Magnetic moments of ScMnP (I41md)

The starting structure is that of CaPtAs (I41md), with Pt replaced by Mn, Ca replaced by Sc, and As replaced by P.

Method
VASP relaxed the atoms and the lattice in PBE, with PBE PAW potentials (P, Sc_sv, Mn_pv), a 520 eV cutoff, Gaussian smearing of 0.1 eV and 7×7×7 k-points along the computed cell's own vectors. The spins are collinear and spin–orbit coupling is left out, so no moment has an orbital part. An atom's moment is the part within a sphere round it, so the atoms' moments needn't add up to the cell's. In a test, such moments on V to Ni lay typically 0.2 to 0.4 μB from measured ordered moments. In a test, a search of spin orders like the one below ended with antiparallel spins for three in four known antiferromagnets, and with parallel ones for seven in eight ferromagnets.

Computing times, on virtual CPUs of a shared server
Method | k-points | Work | Runs | Total CPU time
PBE (VASP) | 7×7×7 | 1 cell of 18 atoms, relaxed | 13 | 25 h
A total includes any relaxation, mostly from another method's geometry, and further runs for band edges, spin states, other properties or references, whose cells and meshes can differ.

A machine-learned potential finds that the relaxed structure, once disturbed, distorts and gains about 35 meV per atom or more. The PBE formation energy is against the pure elements, each relaxed by the same method, and has no fitted corrections. In a test on known compounds, such values lay typically 0.05 eV per atom from measured enthalpies, and over 0.18 in one case of ten. It doesn't show whether the crystal is stable against other compounds.

Structure
The crystal is tetragonal (I41md). Its 18-atom cell in extended XYZ format, in Å:
18
Lattice="0 -3.7243 0 -3.7243 0 0 1.8621 -1.8621 -20.8529" pbc="T T T"
P 0 -1.862 -8.038
P 0 -3.724 -11.516
P 0 -1.862 -1.09
P 0 -3.724 -18.464
P 0 -3.724 -4.558
P -1.862 -3.724 -14.984
Sc 0 -1.862 -20.829
Sc -1.862 -1.862 -10.403
Sc -1.862 -3.724 -6.984
Sc -1.862 -1.862 -17.41
Sc 0 -1.862 -13.847
Sc -1.862 -1.862 -3.42
Mn 0 -3.724 -16.22
Mn 0 -1.862 -5.793
Mn -1.862 -3.724 -19.702
Mn 0 -3.724 -2.321
Mn -1.862 -3.724 -12.747
Mn 0 -3.724 -9.275

Spin moments in μB, in the same order of atoms:
PBE: −0.01 0.01 −0.01 0.01 0.01 −0.02 0.06 −0.06 0.03 −0.03 0.09 −0.09 2.44 −2.44 −2.20 2.23 −2.22 2.18

Results
Net spin moment of the 18-atom cell: PBE gives 0.00 μB
Formation energy: PBE gives −0.721 eV/atom
Volume: PBE gives 16.07 Å³ per atom

In PBE the state given has antiparallel spins that cancel, and no gap or one of under 0.1 eV. Its spins started with sizes of 4 μB on Mn. The crystal was first relaxed from a start with parallel spins, and two other patterns of signs were then tried at that geometry. The lower lay 30 meV per atom of Mn below the first state, so it was relaxed in its turn and is the one given. The first had parallel spins, with a net moment of 10.66 μB for this cell. An order that wasn't tried may lie lower. The relaxation kept the symmetry of the atoms and their starting spins. Any distortions of under 0.02 Å were then averaged out.